Relaxed structures: Cs2CuAlBr6

In Cs2CuAlBr6, every Br atom was replaced by Cl or I. Each began in the structure of Cs2CuAlBr6, and the atoms and the lattice relaxed within its symmetry.

Cs2CuAlCl6 (P4/mmm), held on the lattice of Cs2CuAlBr6, relaxed in PBE (VASP):
{"group": "P4/mmm", "cell": {"a": 5.285, "c": 11.45}, "sites": [["Al", "1d", 0.5, 0.5, 0.5], ["Cl", "2e", 0, 0.5, 0.5], ["Cl", "2f", 0, 0.5, 0], ["Cl", "2h", 0.5, 0.5, 0.3092], ["Cs", "2g", 0, 0, 0.2211], ["Cu", "1c", 0.5, 0.5, 0]]}
